Relaxed structures: Ge3N4

In Ge3N4, every Ge atom was replaced by Si or Sn. Each began in the structure of Ge3N4, and the atoms and the lattice relaxed within its symmetry.

Si3N4 (P63/m), held on the lattice of Ge3N4, relaxed in PBE (VASP):
{"group": "P6_3/m", "cell": {"a": 8.123, "c": 3.111}, "sites": [["N", "2d", "1/3", "2/3", 0.75], ["N", "6h", 0.0385, 0.3314, 0.25], ["Si", "6h", 0.1821, 0.4054, 0.75]]}
